Monoclinic ScSbSeTe2 from first principles

This crystal was modelled from BiSbSeTe2 (Cm; itself made from Sb2Te3 by substitution) by replacing Bi by Sc.

The geometry is from PBE+D3(BJ) (VASP, 450 eV cutoff) under symmetry constraints. Single-point runs followed with r2SCAN+rVV10 (VASP). Values from the machine-learned potential PET-MAD-S 1.6+D3(BJ) follow a separate relaxation.

Computing times, on virtual CPUs of a shared server
Method | k-points | One run
PBE+D3(BJ) (VASP) | 6×6×3 | 7 min on 1 CPU
r2SCAN+rVV10 (VASP) | 6×6×3 | 7.6 min on 4 CPUs
PET-MAD-S 1.6+D3(BJ) | n/a | under 1 s on 1 CPU
One run is the wall time to compute the 10-atom cell from scratch, at fixed geometry with those k-points, plus any analysis of its bands, orbitals and charges, which differs between methods.

Spin-orbit coupling is left out of the properties listed below, though the crystal holds Te.

data_ScSbSeTe2
_symmetry_space_group_name_H-M 'Cm'
_symmetry_Int_Tables_number 8
_cell_length_a 13.84
_cell_length_b 3.9
_cell_length_c 9.872
_cell_angle_alpha 90
_cell_angle_beta 93.14
_cell_angle_gamma 90
loop_
_atom_site_label
_atom_site_fract_x
_atom_site_fract_y
_atom_site_fract_z
Se1 0.4043 0 0.6544
Se2 0.3562 0 0.0206
Sb1 0.0172 0 0.8008
Sb2 0.214 0 0.2328
Te1 0.1907 0 0.6596
Te2 0.8483 0 0.3467
Te3 0.5484 0 0.3462
Te4 0.6241 0 0.9859
Sc1 0.9907 0 0.1304
Sc2 0.8061 0 0.8227

Method | Band gap (eV) | Formation energy (eV/atom) | Volume per atom (Å³) | Bulk modulus (GPa)
PBE+D3(BJ) | 0.15 | −0.684 | 26.60 | n/a
PET-MAD-S 1.6+D3(BJ) | n/a | −0.781 | 27.33 | 34
r2SCAN+rVV10 | 0.27 | n/a | n/a | n/a

The PBE+D3(BJ) gap is so narrow that the bands may be crossed or inverted.

At 0 K, PET-MAD-S 1.6+D3(BJ) finds no imaginary vibration in a supercell of 40 atoms.